Relaxed structures: HfTa2Nb2C5

One point defect at a time was put into HfTa2Nb2C5: C vacancy (next to 3 Nb and 3 Ta); Nb vacancy (site 2 of 2). The perfect cell has 30 atoms. Its lattice was held, and the atoms relaxed.

HfTa2Nb2C5 (Cm), relaxed in r2SCAN:
{"group": "Cm", "cell": {"a": 5.52, "b": 3.187, "c": 13.107, "beta": 98.07}, "sites": [["C", "2a", 0.0009, 0.5, 0.5026], ["C", "2a", 0.102, 0, 0.3059], ["C", "2a", 0.1987, 0.5, 0.0961], ["C", "2a", 0.299, 0, 0.8972], ["C", "2a", 0.3993, 0.5, 0.6979], ["Hf", "2a", 0.4, 0, 0.2001], ["Nb", "2a", 0.1004, 0.5, 0.8006], ["Nb", "2a", 0.4982, 0.5, 0.9953], ["Ta", "2a", 0.1997, 0, 0.5998], ["Ta", "2a", 0.3017, 0.5, 0.4045]]}

HfTa2Nb2C5 (Cm), relaxed in PBE:
{"group": "Cm", "cell": {"a": 5.53, "b": 3.193, "c": 13.137, "beta": 98.07}, "sites": [["C", "2a", 0.1005, 0, 0.3015], ["C", "2a", 0.2009, 0.5, 0.1028], ["C", "2a", 0.3015, 0, 0.9045], ["C", "2a", 0.3981, 0.5, 0.6942], ["C", "2a", 0.4991, 0, 0.4973], ["Hf", "2a", 0.1001, 0.5, 0.8001], ["Nb", "2a", 0.0017, 0, 0.0047], ["Nb", "2a", 0.3996, 0, 0.1996], ["Ta", "2a", 0.1983, 0, 0.5957], ["Ta", "2a", 0.3002, 0.5, 0.3997]]}

A neutral C vacancy (next to 3 Nb and 3 Ta) in HfTa2Nb2C5 (Cm), 30-atom cell, relaxed in r2SCAN:
29
Lattice="-4.7804 -2.76 0 4.7804 -2.76 0 1.5935 0.92 12.9773" pbc="T T T"
Nb 1.594 -2.757 0.038
Nb 0.002 -0.001 0.038
Nb -1.595 -2.761 0.103
C -3.175 -1.848 1.354
C -0.012 -1.847 1.356
C 3.186 -1.826 1.354
Nb 0.108 -3.743 2.562
Nb 3.187 -3.555 2.562
Nb 1.484 -0.983 2.564
C 1.593 -2.76 3.919
C 0 0 3.919
Ta 1.492 -4.541 5.225
Ta 3.187 -1.957 5.225
Ta 0.102 -1.781 5.224
C -0.008 -3.675 6.44
C -1.593 -0.93 6.44
C 1.602 -0.915 6.439
Ta -1.593 -2.76 7.682
Ta 1.592 -2.759 7.744
Ta 0 -0.002 7.744
C -3.18 -1.844 9.004
C -0.007 -1.844 9.005
C 3.187 -1.832 9.004
Hf -0.003 -3.676 10.379
Hf -1.591 -0.924 10.379
Hf 1.593 -0.92 10.379
C -1.586 -2.756 11.731
C 1.586 -2.756 11.732
C 0 -0.008 11.732

A neutral C vacancy (next to 3 Nb and 3 Ta) in HfTa2Nb2C5 (Cm), 30-atom cell, relaxed in PBE:
29
Lattice="-4.7892 -2.765 0 4.7892 -2.765 0 1.5964 0.9217 13.0069" pbc="T T T"
Nb 1.597 -2.763 0.041
Nb 0.002 0 0.041
Nb -1.597 -2.765 0.103
C -3.18 -1.852 1.357
C -0.014 -1.851 1.359
C 3.192 -1.828 1.357
Nb 0.109 -3.749 2.566
Nb 3.193 -3.561 2.566
Nb 1.487 -0.985 2.567
C 1.596 -2.765 3.921
C 0 0 3.921
Ta 1.497 -4.551 5.232
Ta 3.193 -1.958 5.232
Ta 0.1 -1.786 5.231
C -0.009 -3.681 6.452
C -1.596 -0.932 6.452
C 1.606 -0.916 6.451
Ta -1.596 -2.765 7.703
Ta 1.595 -2.764 7.761
Ta 0 -0.002 7.761
C -3.185 -1.847 9.026
C -0.008 -1.848 9.027
C 3.193 -1.835 9.026
Hf -0.002 -3.683 10.406
Hf -1.594 -0.926 10.406
Hf 1.596 -0.922 10.406
C -1.588 -2.76 11.766
C 1.589 -2.761 11.766
C 0 -0.009 11.766

A neutral Nb vacancy (site 2 of 2) in HfTa2Nb2C5 (Cm), 30-atom cell, relaxed in r2SCAN:
29
Lattice="-4.7804 -2.76 0 4.7804 -2.76 0 1.5935 0.92 12.9773" pbc="T T T"
Nb 1.642 -2.784 0.104
Nb -1.59 -2.706 0.104
Nb -0.045 -0.026 0.103
C -3.213 -1.855 1.313
C 0.027 -1.855 1.31
C 3.188 -1.809 1.31
Nb 0.001 -3.681 2.612
Nb 1.593 -0.918 2.612
C -1.594 -2.794 3.941
C 1.564 -2.743 3.941
C 0.029 0.017 3.938
Ta 3.186 -1.913 5.116
Ta -3.124 -1.804 5.117
Ta -0.064 -1.804 5.116
C -0.001 -3.681 6.452
C -1.594 -0.92 6.46
C 1.592 -0.92 6.452
Ta 1.606 -2.768 7.726
Ta -1.595 -2.745 7.726
Ta -0.015 -0.009 7.721
C -3.187 -1.84 9.005
C -0.002 -1.836 9.004
C 3.189 -1.844 9.004
Hf 0 -3.676 10.393
Hf -1.597 -0.922 10.41
Hf 1.597 -0.922 10.393
C -1.593 -2.759 11.745
C 1.594 -2.76 11.745
C 0 0 11.733

A neutral Nb vacancy (site 2 of 2) in HfTa2Nb2C5 (Cm), 30-atom cell, relaxed in PBE:
29
Lattice="-4.7892 -2.765 0 4.7892 -2.765 0 1.5964 0.9217 13.0069" pbc="T T T"
Nb 1.642 -2.788 0.103
Nb -1.594 -2.714 0.103
Nb -0.043 -0.025 0.103
C -3.211 -1.854 1.323
C 0.019 -1.854 1.321
C 3.193 -1.822 1.321
Nb 0.001 -3.688 2.614
Nb 1.596 -0.92 2.614
C -1.597 -2.792 3.938
C 1.573 -2.752 3.938
C 0.023 0.013 3.935
Ta 3.192 -1.911 5.128
Ta -3.135 -1.81 5.128
Ta -0.059 -1.81 5.128
C 0 -3.687 6.46
C -1.596 -0.922 6.47
C 1.596 -0.922 6.46
Ta -1.597 -2.753 7.744
Ta 1.606 -2.772 7.744
Ta -0.012 -0.007 7.74
C -3.193 -1.844 9.026
C -0.002 -1.84 9.026
C 3.195 -1.847 9.026
Hf 0 -3.683 10.42
Hf -1.6 -0.924 10.434
Hf 1.599 -0.923 10.42
C -1.596 -2.765 11.782
C 1.597 -2.765 11.782
C 0 0 11.769
